Relaxed structures: CoAu

Films of CoAu with (110) faces were cut to different thicknesses. Each has the bulk's composition, and bare surfaces. Indices refer to the conventional cell of the ordered crystal (P4/mmm). On the cubic axes of the simpler crystal in which Co and Au aren't told apart, (110) is of the type {100}. The in-plane lattice was held at the bulk's, and all atoms relaxed.

The (110) surface of CoAu (P4/mmm), 3.9 Å film, spin-polarized, relaxed in PBE:
4
Lattice="3.8366 0 0 0 3.9014 0 0 0 14.9565" pbc="T T F"
Au 1.918 0 6.342
Co 0 1.951 6.822
Co 0 0 8.135
Au 1.918 1.951 8.614

The (110) surface of CoAu (P4/mmm), 5.9 Å film, spin-polarized, relaxed in PBE:
6
Lattice="3.8366 0 0 0 3.9014 0 0 0 16.9131" pbc="T T F"
Au 1.918 0 6.408
Co 0 1.951 6.662
Co 0 0 8.457
Au 1.918 1.951 8.457
Co 0 1.951 10.251
Au 1.918 0 10.505

The (110) surface of CoAu (P4/mmm), 7.8 Å film, spin-polarized, relaxed in PBE:
8
Lattice="3.8366 0 0 0 3.9014 0 0 0 18.8696" pbc="T T F"
Au 1.918 0 6.373
Co 0 1.951 6.713
Co 0 0 8.271
Au 1.918 1.951 8.48
Au 1.918 0 10.39
Co 0 1.951 10.599
Co 0 0 12.156
Au 1.918 1.951 12.496

The (110) surface of CoAu (P4/mmm), 9.8 Å film, spin-polarized, relaxed in PBE:
10
Lattice="3.8366 0 0 0 3.9014 0 0 0 20.8262" pbc="T T F"
Au 1.918 0 6.398
Co 0 1.951 6.709
Co 0 0 8.343
Au 1.918 1.951 8.474
Au 1.918 0 10.413
Co 0 1.951 10.413
Au 1.918 1.951 12.352
Co 0 0 12.483
Co 0 1.951 14.117
Au 1.918 0 14.428
